Trigonal Ti2Cr2C3N from first principles

The starting structure is that of Ti4C3N (R-3m), with half of the Ti replaced by Cr in one ordered arrangement.

The geometry is from r2SCAN (our DFT code, 500 eV cutoff) under symmetry constraints. Values from the hybrid HSE06 (our DFT code), PBEsol (our DFT code) and the machine-learned potential MACE-MPA-0 follow a separate relaxation.

Computing times, on virtual CPUs of a shared AMD EPYC server
Method | k-points | One run
r2SCAN (our DFT code) | 13×13×13 | 88 s on 1 CPU
r2SCAN (VASP) | 13×13×13 | not given
PBEsol (our DFT code) | 13×13×13 | 54 s on 1 CPU
r2SCAN+rVV10 (our DFT code) | 13×13×13 | 54 s on 1 CPU
HSE06 (our DFT code) | 11×11×11 | 41 s on 12 CPUs
MACE-MPA-0 | n/a | under 1 s on 1 CPU
PBEsol+DMFT (w2dynamics) | 14×14×14 | not given
One run is the wall time to compute the 8-atom cell from scratch, at fixed geometry with those k-points, plus any analysis of its bands, orbitals and charges, which differs between methods. DMFT's k-points and times are for primitive cells, which can have fewer atoms, and one run covers its bands and all the iterations of its loop.

The properties listed below are for a state with no moment on Cr. The formation energy's elemental references include diamond-cubic C. HSE06 tends to make a metal's bands too wide and its moments too large, so a GGA is often nearer to measurement. The density of states is a broadened average over interpolated bands, and can be 20% or more from the value at the Fermi level itself.

Property | r2SCAN | HSE06 | PBEsol | MACE-MPA-0
Formation energy (eV/atom) | −0.654 | −0.361 | −0.695 | −0.655
Volume per atom (Å³) | 9.01 | 8.80 | 8.84 | 8.94
Bulk modulus (GPa) | n/a | n/a | 316 | 269
Density of states at E_F (states/eV per atom) | 0.44 | 0.28 | 0.45 | n/a
Shear modulus (GPa) | n/a | n/a | 190 | 114
Debye temperature from elasticity (K) | n/a | n/a | 909 | 712
Highest phonon at Γ (cm⁻¹) | n/a | n/a | 715 | 649

It has no band gap in r2SCAN, and the states at the Fermi level are mainly Cr d. It has none in HSE06 either. Dynamical mean-field theory (PBEsol+DMFT in w2dynamics; U = 5.7 eV and J = 0.7 eV on Cr d; U = 4.6 eV and J = 0.57 eV on Ti d; a static U of 6 eV on N p) describes the paramagnet at 600 K. Such results depend on U and J, and some true Mott insulators stay metals. The paramagnet is a Fermi liquid. It has a mass enhancement of 1.5 and no large unscreened d moment.

At 0 K, PBEsol finds no imaginary vibration at the zone centre.

{"space_group": "R-3m (No. 166, hexagonal axes)", "abc_angstrom": [2.946, 2.946, 28.775], "angles": [90, 90, 120], "sites": [["C", "6c", 0, 0, 0.246], ["C", "3b", 0, 0, 0.5], ["N", "3a", 0, 0, 0], ["Ti", "6c", 0, 0, 0.3781], ["Cr", "6c", 0, 0, 0.1246]]}